Relaxed structures: Cs2HgO2

One point defect at a time was put into strained Cs2HgO2: O vacancy; Cs vacancy. The perfect cell has 25 atoms. Its lattice was held, and the atoms relaxed.

Cs2HgO2 (I4/mmm), under -2% of biaxial strain in the (001) plane, relaxed in PBE (VASP):
{"group": "I4/mmm", "cell": {"a": 4.452, "c": 14.834}, "sites": [["Cs", "4e", 0, 0, 0.3356], ["Hg", "2a", 0, 0, 0], ["O", "4e", 0, 0, 0.135]]}

A neutral O vacancy in Cs2HgO2 (I4/mmm), under -2% of biaxial strain in the (001) plane, 25-atom cell, relaxed in PBE (VASP):
{"group": "I4", "cell": {"a": 9.954, "c": 14.834}, "sites": [["Cs", "2a", 0, 0, 0.5397], ["Cs", "2a", 0, 0, 0.8609], ["Cs", "8c", 0.0976, 0.7089, 0.0386], ["Cs", "8c", 0.1039, 0.6895, 0.3656], ["Hg", "2a", 0, 0, 0.2055], ["Hg", "8c", 0.101, 0.6994, 0.6989], ["O", "2a", 0, 0, 0.0537], ["O", "8c", 0.0989, 0.7061, 0.564], ["O", "8c", 0.1018, 0.6934, 0.8341]]}

A neutral Cs vacancy in Cs2HgO2 (I4/mmm), under -2% of biaxial strain in the (001) plane, 25-atom cell, spin-polarized, relaxed in PBE (VASP):
{"group": "I4", "cell": {"a": 9.954, "c": 14.834}, "sites": [["Cs", "2a", 0, 0, 0.855], ["Cs", "8c", 0.0959, 0.7126, 0.3716], ["Cs", "8c", 0.11, 0.6989, 0.0356], ["Hg", "2a", 0, 0, 0.1866], ["Hg", "8c", 0.1017, 0.6882, 0.7015], ["O", "2a", 0, 0, 0.0522], ["O", "2a", 0, 0, 0.3204], ["O", "8c", 0.0994, 0.698, 0.8359], ["O", "8c", 0.1068, 0.6745, 0.5679]]}
